Relaxed structures: Ti2CuSn

In Ti2CuSn, every Ti atom was replaced by Zr, Nb or Hf. Each began in the structure of Ti2CuSn, and the atoms and the lattice relaxed within its symmetry.

Ti2CuSn (P4/mmm), relaxed in optPBE-vdW (VASP):
{"group": "P4/mmm", "cell": {"a": 4.006, "c": 4.201}, "sites": [["Cu", "1a", 0, 0, 0], ["Sn", "1c", 0.5, 0.5, 0], ["Ti", "2e", 0, 0.5, 0.5]]}

Ti2CuSn (P4/mmm), relaxed in LDA (Quantum ESPRESSO):
{"group": "P4/mmm", "cell": {"a": 3.866, "c": 4.143}, "sites": [["Cu", "1a", 0, 0, 0], ["Sn", "1c", 0.5, 0.5, 0], ["Ti", "2e", 0, 0.5, 0.5]]}

Ti2CuSn (P4/mmm), relaxed in LAK (VASP):
{"group": "P4/mmm", "cell": {"a": 4.044, "c": 4.202}, "sites": [["Cu", "1a", 0, 0, 0], ["Sn", "1c", 0.5, 0.5, 0], ["Ti", "2e", 0, 0.5, 0.5]]}

Ti2CuSn (P4/mmm), relaxed in HSE12s (our DFT code):
{"group": "P4/mmm", "cell": {"a": 4.03, "c": 4.098}, "sites": [["Cu", "1a", 0, 0, 0], ["Sn", "1c", 0.5, 0.5, 0], ["Ti", "2e", 0, 0.5, 0.5]]}

Zr2CuSn (P4/mmm), relaxed in PBEsol (our DFT code):
{"group": "P4/mmm", "cell": {"a": 4.284, "c": 4.148}, "sites": [["Cu", "1a", 0, 0, 0], ["Sn", "1c", 0.5, 0.5, 0], ["Zr", "2e", 0, 0.5, 0.5]]}

Zr2CuSn (P4/mmm), relaxed in optPBE-vdW (VASP):
{"group": "P4/mmm", "cell": {"a": 4.373, "c": 4.191}, "sites": [["Cu", "1a", 0, 0, 0], ["Sn", "1c", 0.5, 0.5, 0], ["Zr", "2e", 0, 0.5, 0.5]]}

Zr2CuSn (P4/mmm), relaxed in LDA (Quantum ESPRESSO):
{"group": "P4/mmm", "cell": {"a": 4.237, "c": 4.121}, "sites": [["Cu", "1a", 0, 0, 0], ["Sn", "1c", 0.5, 0.5, 0], ["Zr", "2e", 0, 0.5, 0.5]]}

Zr2CuSn (P4/mmm), relaxed in LAK (VASP):
{"group": "P4/mmm", "cell": {"a": 4.432, "c": 4.208}, "sites": [["Cu", "1a", 0, 0, 0], ["Sn", "1c", 0.5, 0.5, 0], ["Zr", "2e", 0, 0.5, 0.5]]}

Zr2CuSn (P4/mmm), relaxed in HSE06 (our DFT code):
{"group": "P4/mmm", "cell": {"a": 4.373, "c": 4.123}, "sites": [["Cu", "1a", 0, 0, 0], ["Sn", "1c", 0.5, 0.5, 0], ["Zr", "2e", 0, 0.5, 0.5]]}

Zr2CuSn (P4/mmm), relaxed in HSE12s (our DFT code):
{"group": "P4/mmm", "cell": {"a": 4.391, "c": 4.112}, "sites": [["Cu", "1a", 0, 0, 0], ["Sn", "1c", 0.5, 0.5, 0], ["Zr", "2e", 0, 0.5, 0.5]]}

Nb2CuSn (P4/mmm), relaxed in optPBE-vdW (VASP):
{"group": "P4/mmm", "cell": {"a": 3.982, "c": 4.424}, "sites": [["Cu", "1a", 0, 0, 0], ["Nb", "2e", 0, 0.5, 0.5], ["Sn", "1c", 0.5, 0.5, 0]]}

Nb2CuSn (P4/mmm), relaxed in LDA (Quantum ESPRESSO):
{"group": "P4/mmm", "cell": {"a": 3.892, "c": 4.316}, "sites": [["Cu", "1a", 0, 0, 0], ["Nb", "2e", 0, 0.5, 0.5], ["Sn", "1c", 0.5, 0.5, 0]]}

Nb2CuSn (P4/mmm), relaxed in LAK (VASP):
{"group": "P4/mmm", "cell": {"a": 4.034, "c": 4.464}, "sites": [["Cu", "1a", 0, 0, 0], ["Nb", "2e", 0, 0.5, 0.5], ["Sn", "1c", 0.5, 0.5, 0]]}

Nb2CuSn (P4/mmm), relaxed in HSE06 (our DFT code):
{"group": "P4/mmm", "cell": {"a": 3.949, "c": 4.386}, "sites": [["Cu", "1a", 0, 0, 0], ["Nb", "2e", 0, 0.5, 0.5], ["Sn", "1c", 0.5, 0.5, 0]]}

Nb2CuSn (P4/mmm), relaxed in HSE12s (our DFT code):
{"group": "P4/mmm", "cell": {"a": 3.947, "c": 4.394}, "sites": [["Cu", "1a", 0, 0, 0], ["Nb", "2e", 0, 0.5, 0.5], ["Sn", "1c", 0.5, 0.5, 0]]}

Hf2CuSn (P4/mmm), relaxed in PBEsol (our DFT code):
{"group": "P4/mmm", "cell": {"a": 4.236, "c": 4.143}, "sites": [["Cu", "1a", 0, 0, 0], ["Hf", "2e", 0, 0.5, 0.5], ["Sn", "1c", 0.5, 0.5, 0]]}

Hf2CuSn (P4/mmm), relaxed in optPBE-vdW (VASP):
{"group": "P4/mmm", "cell": {"a": 4.314, "c": 4.194}, "sites": [["Cu", "1a", 0, 0, 0], ["Hf", "2e", 0, 0.5, 0.5], ["Sn", "1c", 0.5, 0.5, 0]]}

Hf2CuSn (P4/mmm), relaxed in LDA (Quantum ESPRESSO):
{"group": "P4/mmm", "cell": {"a": 4.185, "c": 4.118}, "sites": [["Cu", "1a", 0, 0, 0], ["Hf", "2e", 0, 0.5, 0.5], ["Sn", "1c", 0.5, 0.5, 0]]}

Hf2CuSn (P4/mmm), relaxed in LAK (VASP):
{"group": "P4/mmm", "cell": {"a": 4.349, "c": 4.21}, "sites": [["Cu", "1a", 0, 0, 0], ["Hf", "2e", 0, 0.5, 0.5], ["Sn", "1c", 0.5, 0.5, 0]]}

Hf2CuSn (P4/mmm), relaxed in HSE06 (our DFT code):
{"group": "P4/mmm", "cell": {"a": 4.318, "c": 4.147}, "sites": [["Cu", "1a", 0, 0, 0], ["Hf", "2e", 0, 0.5, 0.5], ["Sn", "1c", 0.5, 0.5, 0]]}

Hf2CuSn (P4/mmm), relaxed in HSE12s (our DFT code):
{"group": "P4/mmm", "cell": {"a": 4.339, "c": 4.135}, "sites": [["Cu", "1a", 0, 0, 0], ["Hf", "2e", 0, 0.5, 0.5], ["Sn", "1c", 0.5, 0.5, 0]]}

Zr2CuSn (P4/mmm), held on the lattice of Ti2CuSn, relaxed in r2SCAN (our DFT code):
{"group": "P4/mmm", "cell": {"a": 3.972, "c": 4.165}, "sites": [["Cu", "1a", 0, 0, 0], ["Sn", "1c", 0.5, 0.5, 0], ["Zr", "2e", 0, 0.5, 0.5]]}

Zr2CuSn (P4/mmm), held on the lattice of Ti2CuSn, relaxed in PBEsol (our DFT code):
{"group": "P4/mmm", "cell": {"a": 3.92, "c": 4.166}, "sites": [["Cu", "1a", 0, 0, 0], ["Sn", "1c", 0.5, 0.5, 0], ["Zr", "2e", 0, 0.5, 0.5]]}

Zr2CuSn (P4/mmm), held on the lattice of Ti2CuSn, relaxed in optPBE-vdW (VASP):
{"group": "P4/mmm", "cell": {"a": 4.006, "c": 4.201}, "sites": [["Cu", "1a", 0, 0, 0], ["Sn", "1c", 0.5, 0.5, 0], ["Zr", "2e", 0, 0.5, 0.5]]}

Zr2CuSn (P4/mmm), held on the lattice of Ti2CuSn, relaxed in LDA (Quantum ESPRESSO):
{"group": "P4/mmm", "cell": {"a": 3.866, "c": 4.143}, "sites": [["Cu", "1a", 0, 0, 0], ["Sn", "1c", 0.5, 0.5, 0], ["Zr", "2e", 0, 0.5, 0.5]]}

Zr2CuSn (P4/mmm), held on the lattice of Ti2CuSn, relaxed in LAK (VASP):
{"group": "P4/mmm", "cell": {"a": 4.044, "c": 4.202}, "sites": [["Cu", "1a", 0, 0, 0], ["Sn", "1c", 0.5, 0.5, 0], ["Zr", "2e", 0, 0.5, 0.5]]}

Zr2CuSn (P4/mmm), held on the lattice of Ti2CuSn, relaxed in HSE06 (our DFT code):
{"group": "P4/mmm", "cell": {"a": 3.988, "c": 4.15}, "sites": [["Cu", "1a", 0, 0, 0], ["Sn", "1c", 0.5, 0.5, 0], ["Zr", "2e", 0, 0.5, 0.5]]}

Zr2CuSn (P4/mmm), held on the lattice of Ti2CuSn, relaxed in HSE12s (our DFT code):
{"group": "P4/mmm", "cell": {"a": 4.03, "c": 4.098}, "sites": [["Cu", "1a", 0, 0, 0], ["Sn", "1c", 0.5, 0.5, 0], ["Zr", "2e", 0, 0.5, 0.5]]}
